Relaxed structures: Ta3N5

In Ta3N5, one Ta atom in 18 (site 2 of 2) was replaced by V or Zr. All runs used one cell of 48 atoms, in which the atoms and the lattice relaxed.

Ta3N5 (Cmcm), relaxed in r2SCAN+rVV10:
{"group": "Cmcm", "cell": {"a": 3.867, "b": 10.243, "c": 10.276}, "sites": [["N", "4c", 0, 0.2368, 0.75], ["N", "8f", 0, 0.047, 0.119], ["N", "8f", 0, 0.3081, 0.0738], ["Ta", "4c", 0, 0.1968, 0.25], ["Ta", "8f", 0, 0.1334, 0.5601]]}

Ta3N5 (Cmcm), relaxed in HISS+SOC:
{"group": "Cmcm", "cell": {"a": 3.848, "b": 10.208, "c": 10.247}, "sites": [["N", "4c", 0, 0.2375, 0.75], ["N", "8f", 0, 0.0469, 0.1178], ["N", "8f", 0, 0.3064, 0.0744], ["Ta", "4c", 0, 0.1948, 0.25], ["Ta", "8f", 0, 0.134, 0.5602]]}

V substituting for Ta (site 2 of 2) in Ta3N5 (Cmcm), 1 in 18, relaxed in r2SCAN:
48
Lattice="5.7968 5.1078 -0.007 -5.7968 5.1078 -0.007 0 -0.014 10.2891" pbc="T T T"
Ta -1.917 3.746 0.601
Ta 1.932 3.763 0.618
Ta -0.015 8.853 0.594
N 0.011 3.148 0.762
N -1.943 8.256 0.755
N 1.932 8.263 0.755
N 0.007 0.484 1.219
N -1.94 5.592 1.212
N 1.932 5.592 1.243
Ta 1.932 7.155 2.541
Ta -0.008 2.003 2.581
N -1.92 2.677 2.559
N 1.932 2.728 2.602
Ta -1.924 7.11 2.574
N -0.012 7.785 2.552
N -0.008 0.472 3.924
N -1.925 5.58 3.917
N 1.932 5.624 3.994
N 1.932 8.288 4.314
N -0.01 3.139 4.403
N -1.922 8.246 4.396
Ta -1.966 3.727 4.534
Ta 1.932 3.702 4.513
Ta 0.034 8.834 4.527
V 1.932 6.318 5.673
Ta -0.04 1.36 5.766
Ta -1.893 6.468 5.759
N -2.008 1.901 5.891
N 1.932 2.012 5.892
N 0.076 7.009 5.884
N -1.955 4.614 6.364
N 1.932 4.723 6.383
N 0.023 9.722 6.357
N -0.008 2.406 7.693
Ta -1.974 3.063 7.689
Ta 1.932 3.079 7.73
N -1.924 7.513 7.686
Ta 0.042 8.171 7.683
N 1.932 7.537 7.773
N -1.93 4.61 9.059
N 1.932 4.62 9.063
N -0.003 9.717 9.052
N -1.924 1.944 9.532
N 1.932 1.958 9.497
N -0.008 7.052 9.525
Ta 1.932 6.476 9.648
Ta -0.003 1.345 9.663
Ta -1.929 6.453 9.656

V substituting for Ta (site 2 of 2) in Ta3N5 (Cmcm), 1 in 18, relaxed in PBEsol:
48
Lattice="5.8031 5.0841 -0.0067 -5.8031 5.0841 -0.0067 0 -0.0136 10.2279" pbc="T T T"
Ta -1.921 3.726 0.591
Ta 1.934 3.741 0.606
Ta -0.013 8.81 0.584
N -1.944 8.226 0.744
N 1.934 8.234 0.742
N 0.01 3.142 0.751
N 0.005 0.483 1.224
N -1.939 5.567 1.217
N 1.934 5.569 1.244
N -1.924 2.677 2.547
Ta 1.934 7.138 2.532
N -0.01 7.761 2.54
Ta -0.006 2.016 2.566
N 1.934 2.727 2.585
Ta -1.928 7.1 2.559
N -0.001 0.469 3.889
N -1.933 5.553 3.882
N 1.934 5.601 3.958
N 1.934 8.24 4.316
N -0.008 3.135 4.383
N -1.926 8.219 4.377
Ta -1.966 3.704 4.514
Ta 1.934 3.692 4.497
Ta 0.032 8.788 4.508
V 1.934 6.305 5.639
Ta -0.037 1.355 5.724
Ta -1.898 6.439 5.717
N -2.008 1.881 5.848
N 0.074 6.966 5.841
N 1.934 1.989 5.851
N -1.953 4.592 6.339
N 0.018 9.676 6.332
N 1.934 4.702 6.355
N -0.007 2.387 7.649
Ta -1.974 3.027 7.642
N -1.927 7.471 7.642
Ta 0.039 8.111 7.636
Ta 1.934 3.051 7.678
N 1.934 7.478 7.708
N -1.937 4.588 8.992
N 1.934 4.6 8.995
N 0.003 9.672 8.985
N -1.927 1.927 9.48
N 1.934 1.943 9.45
N -0.007 7.011 9.473
Ta -0.002 1.344 9.612
Ta -1.933 6.428 9.605
Ta 1.934 6.451 9.599

V substituting for Ta (site 2 of 2) in Ta3N5 (Cmcm), 1 in 18, relaxed in r2SCAN+rVV10:
48
Lattice="5.7894 5.0986 -0.0071 -5.7894 5.0986 -0.0071 0 -0.0143 10.2648" pbc="T T T"
Ta -1.916 3.738 0.6
Ta 1.93 3.754 0.618
Ta -0.014 8.836 0.593
N -1.939 8.243 0.75
N 0.01 3.145 0.757
N 1.93 8.25 0.751
N 0.008 0.483 1.219
N -1.938 5.582 1.212
N 1.93 5.582 1.243
Ta 1.93 7.141 2.539
N -0.012 7.773 2.547
Ta -0.007 2.001 2.574
N -1.918 2.674 2.554
N 1.93 2.725 2.594
Ta -1.923 7.099 2.567
N -0.007 0.471 3.911
N -1.923 5.57 3.904
N 1.93 5.616 3.982
N 1.93 8.271 4.311
N -0.009 3.137 4.395
N -1.921 8.235 4.388
Ta -1.962 3.718 4.522
Ta 1.93 3.701 4.504
Ta 0.033 8.817 4.515
V 1.93 6.314 5.665
Ta -1.892 6.456 5.745
Ta -0.038 1.358 5.752
N -2.005 1.895 5.873
N 1.93 2.004 5.877
N 0.075 6.994 5.866
N 0.024 9.704 6.345
N -1.953 4.606 6.352
N 1.93 4.716 6.371
N -0.009 2.401 7.676
Ta -1.972 3.056 7.671
Ta 1.93 3.073 7.709
N -1.921 7.5 7.668
N 1.93 7.513 7.745
Ta 0.042 8.154 7.664
N -1.929 4.6 9.033
N 1.93 4.611 9.038
N -0.001 9.699 9.026
N -1.923 1.937 9.511
N 1.93 1.952 9.476
N -0.007 7.036 9.504
Ta -0.003 1.344 9.638
Ta -1.927 6.442 9.631
Ta 1.93 6.463 9.626

V substituting for Ta (site 2 of 2) in Ta3N5 (Cmcm), 1 in 18, relaxed in HSE06:
48
Lattice="5.7911 5.0974 -0.0076 -5.7911 5.0974 -0.0076 0 -0.0153 10.2665" pbc="T T T"
Ta -1.913 3.735 0.595
Ta 1.93 3.754 0.615
Ta -0.017 8.833 0.588
N 0.012 3.136 0.761
N -1.942 8.233 0.753
N 1.93 8.242 0.752
N 0.006 0.482 1.214
N -1.936 5.579 1.206
N 1.93 5.581 1.24
Ta 1.93 7.144 2.529
N -0.013 7.768 2.544
Ta -0.01 1.995 2.575
N -1.917 2.671 2.551
N 1.93 2.723 2.597
Ta -1.921 7.093 2.567
N -0.008 0.469 3.918
N -1.922 5.566 3.91
N 1.93 5.614 3.996
N 1.93 8.265 4.297
N -0.01 3.126 4.39
N -1.92 8.223 4.383
Ta -1.967 3.713 4.527
Ta 1.93 3.684 4.503
Ta 0.036 8.81 4.519
V 1.93 6.292 5.649
Ta -0.042 1.359 5.749
Ta -1.888 6.456 5.741
N -2.006 1.899 5.878
N 1.93 2.023 5.882
N 0.076 6.996 5.87
N -1.955 4.604 6.347
N 0.025 9.701 6.339
N 1.93 4.729 6.365
N -0.007 2.401 7.678
Ta -1.974 3.056 7.671
Ta 1.93 3.072 7.719
N -1.924 7.498 7.67
Ta 0.043 8.154 7.664
N 1.93 7.526 7.763
N -1.925 4.601 9.04
N 1.93 4.611 9.046
N -0.005 9.698 9.032
N -1.922 1.945 9.511
N 1.93 1.959 9.475
N -0.008 7.042 9.503
Ta -0.004 1.344 9.643
Ta -1.926 6.441 9.636
Ta 1.93 6.467 9.628

V substituting for Ta (site 2 of 2) in Ta3N5 (Cmcm), 1 in 18, relaxed in HISS+SOC:
48
Lattice="5.7606 5.0804 -0.008 -5.7606 5.0804 -0.008 0 -0.016 10.2411" pbc="T T T"
Ta -1.903 3.719 0.599
Ta 1.92 3.738 0.618
Ta -0.017 8.799 0.591
N 0.012 3.116 0.76
N -1.933 8.196 0.752
N 1.92 8.204 0.752
N 0.008 0.48 1.203
N -1.928 5.56 1.195
N 1.92 5.56 1.231
N -1.907 2.658 2.544
Ta 1.92 7.105 2.524
N -0.014 7.738 2.536
Ta -0.01 1.972 2.568
N 1.92 2.708 2.592
Ta -1.91 7.052 2.56
N -0.011 0.469 3.915
N -1.909 5.549 3.908
N 1.92 5.596 3.996
N 1.92 8.236 4.275
N -0.01 3.107 4.377
N -1.91 8.188 4.369
Ta -1.958 3.698 4.511
Ta 1.92 3.668 4.484
Ta 0.037 8.778 4.503
V 1.92 6.267 5.64
Ta -0.042 1.357 5.738
Ta -1.878 6.438 5.73
N -1.996 1.901 5.864
N 1.92 2.03 5.869
N 0.076 6.981 5.856
N -1.95 4.588 6.323
N 1.92 4.72 6.343
N 0.03 9.668 6.315
Ta 0.045 8.142 7.644
N -0.008 2.396 7.659
Ta -1.965 3.061 7.652
Ta 1.92 3.073 7.705
N -1.913 7.476 7.651
N 1.92 7.503 7.748
N -1.913 4.583 9.025
N 1.92 4.593 9.031
N -0.007 9.663 9.017
N 1.92 1.958 9.447
N -1.912 1.946 9.486
N -0.008 7.026 9.478
Ta -0.005 1.34 9.614
Ta -1.915 6.42 9.607
Ta 1.92 6.447 9.599

Zr substituting for Ta (site 2 of 2) in Ta3N5 (Cmcm), 1 in 18, relaxed in r2SCAN:
48
Lattice="5.8246 5.1512 0.0131 -5.8246 5.1512 0.0131 0 0.0264 10.3081" pbc="T T T"
Ta -1.947 3.775 0.636
Ta 1.942 3.77 0.625
Ta 0.005 8.926 0.649
N -0.003 3.17 0.768
N -1.938 8.321 0.781
N 1.942 8.323 0.771
N 0.004 0.476 1.234
N -1.945 5.628 1.247
N 1.942 5.634 1.215
N 1.942 2.686 2.55
Ta 0.002 2.021 2.576
N -1.941 2.714 2.581
Ta -1.943 7.172 2.589
Ta 1.942 7.163 2.607
N 0 7.866 2.594
N -0.012 0.493 3.936
N -1.929 5.644 3.949
N 1.942 5.608 3.869
N 0.007 3.178 4.368
N -1.949 8.329 4.381
N 1.942 8.354 4.38
Ta -1.93 3.776 4.55
Ta 1.942 3.799 4.528
Ta -0.011 8.927 4.563
Ta 0.009 1.39 5.77
Ta -1.951 6.542 5.783
Zr 1.942 6.57 5.832
N 1.942 1.942 5.933
N -1.88 2.069 5.946
N -0.062 7.22 5.96
N 1.942 4.582 6.354
N -1.916 4.695 6.395
N -0.026 9.846 6.408
Ta 1.942 3.142 7.727
Ta -1.925 3.16 7.744
N 0.015 2.445 7.765
N -1.956 7.596 7.778
N 1.942 7.689 7.807
Ta -0.017 8.312 7.757
N -1.924 4.701 9.104
N 1.942 4.695 9.081
N -0.017 9.852 9.117
N -1.938 2.011 9.56
N 1.942 2.004 9.588
N -0.004 7.163 9.573
Ta 0.002 1.403 9.692
Ta -1.943 6.554 9.705
Ta 1.942 6.556 9.695

Zr substituting for Ta (site 2 of 2) in Ta3N5 (Cmcm), 1 in 18, relaxed in PBEsol:
48
Lattice="5.8326 5.1298 0.0129 -5.8326 5.1298 0.0129 0 0.0261 10.2395" pbc="T T T"
Ta 1.944 3.75 0.613
Ta -1.95 3.755 0.623
Ta 0.006 8.885 0.636
N -0.003 3.164 0.754
N -1.941 8.294 0.767
N 1.944 8.295 0.758
N 0.007 0.475 1.238
N 1.944 5.61 1.221
N -1.951 5.605 1.251
N 1.944 2.691 2.536
Ta 0.001 2.035 2.559
N -1.944 2.715 2.564
Ta -1.945 7.165 2.572
Ta 1.944 7.155 2.59
N 0 7.845 2.577
N 1.944 5.586 3.837
N -0.011 0.491 3.896
N -1.933 5.621 3.909
N 0.006 3.172 4.349
N -1.95 8.302 4.362
N 1.944 8.327 4.359
Ta -1.934 3.758 4.527
Ta 1.944 3.776 4.506
Ta -0.01 8.887 4.54
Ta 0.007 1.39 5.725
Ta -1.952 6.52 5.738
Zr 1.944 6.545 5.784
N 1.944 1.931 5.883
N -1.888 2.049 5.9
N -0.056 7.179 5.913
N 1.944 4.568 6.326
N -1.919 4.675 6.364
N -0.025 9.805 6.377
N 0.014 2.42 7.709
Ta -1.928 3.125 7.692
Ta 1.944 3.104 7.676
N -1.958 7.55 7.722
Ta -0.016 8.255 7.705
N 1.944 7.648 7.755
N -1.927 4.681 9.03
N 1.944 4.675 9.009
N -0.018 9.811 9.043
N -1.941 1.994 9.504
N 1.944 1.988 9.529
N -0.004 7.124 9.517
Ta 0.001 1.4 9.636
Ta -1.945 6.53 9.649
Ta 1.944 6.531 9.637

Zr substituting for Ta (site 2 of 2) in Ta3N5 (Cmcm), 1 in 18, relaxed in r2SCAN+rVV10:
48
Lattice="5.8175 5.1428 0.0129 -5.8175 5.1428 0.0129 0 0.026 10.2842" pbc="T T T"
Ta -1.944 3.768 0.635
Ta 1.939 3.763 0.624
Ta 0.005 8.91 0.648
N -0.003 3.167 0.764
N -1.936 8.31 0.777
N 1.939 8.312 0.767
N 0.004 0.476 1.234
N -1.944 5.619 1.247
N 1.939 5.626 1.215
N 1.939 2.684 2.545
Ta 0.002 2.019 2.57
N -1.939 2.711 2.574
Ta -1.941 7.162 2.583
Ta 1.939 7.152 2.6
N 0 7.854 2.587
N -0.013 0.492 3.924
N -1.927 5.635 3.937
N 1.939 5.598 3.858
N 0.007 3.174 4.361
N -1.946 8.317 4.374
N 1.939 8.343 4.371
Ta -1.928 3.769 4.538
Ta 1.939 3.79 4.516
Ta -0.011 8.912 4.551
Ta 0.008 1.389 5.758
Ta -1.948 6.532 5.771
Zr 1.939 6.558 5.819
N 1.939 1.937 5.916
N -1.879 2.062 5.93
N -0.06 7.205 5.943
N 1.939 4.574 6.342
N -1.912 4.687 6.383
N -0.027 9.829 6.396
N 0.015 2.438 7.746
Ta 1.939 3.135 7.71
Ta -1.922 3.154 7.725
Ta -0.017 8.297 7.738
N -1.954 7.581 7.759
N 1.939 7.677 7.789
N -1.921 4.693 9.079
N 1.939 4.687 9.057
N -0.018 9.836 9.092
N -1.935 2.005 9.541
N 1.939 1.997 9.568
N -0.004 7.148 9.554
Ta 0.001 1.401 9.669
Ta -1.941 6.544 9.682
Ta 1.939 6.546 9.671

Zr substituting for Ta (site 2 of 2) in Ta3N5 (Cmcm), 1 in 18, relaxed in HSE06:
48
Lattice="5.8192 5.1404 0.0133 -5.8192 5.1404 0.0133 0 0.0267 10.2851" pbc="T T T"
Ta -1.945 3.764 0.632
Ta 1.94 3.759 0.621
Ta 0.005 8.904 0.646
N -0.003 3.16 0.767
N -1.936 8.3 0.78
N 1.94 8.301 0.772
N 0.005 0.476 1.229
N -1.944 5.616 1.242
N 1.94 5.622 1.21
N 1.94 2.682 2.545
Ta 0.002 2.015 2.571
N -1.939 2.706 2.575
Ta 1.94 7.145 2.602
Ta -1.942 7.155 2.584
N -0.001 7.847 2.588
N -0.01 0.492 3.929
N -1.929 5.632 3.943
N 1.94 5.596 3.865
N 0.006 3.167 4.359
N -1.946 8.307 4.372
N 1.94 8.331 4.37
Ta -1.93 3.765 4.542
Ta 1.94 3.788 4.521
Ta -0.01 8.906 4.555
Ta 0.008 1.392 5.756
Ta -1.948 6.533 5.769
Zr 1.94 6.558 5.816
N 1.94 1.944 5.92
N -1.88 2.066 5.934
N -0.059 7.207 5.947
N 1.94 4.575 6.34
N -1.915 4.685 6.378
N -0.025 9.825 6.391
N 0.014 2.442 7.747
Ta 1.94 3.139 7.71
Ta -1.925 3.156 7.725
Ta -0.015 8.296 7.738
N -1.954 7.582 7.76
N 1.94 7.671 7.788
N -1.924 4.692 9.086
N 1.94 4.687 9.063
N -0.015 9.832 9.099
N -1.935 2.012 9.539
N 1.94 2.005 9.566
N -0.004 7.152 9.552
Ta 0.002 1.403 9.672
Ta -1.942 6.544 9.685
Ta 1.94 6.546 9.677
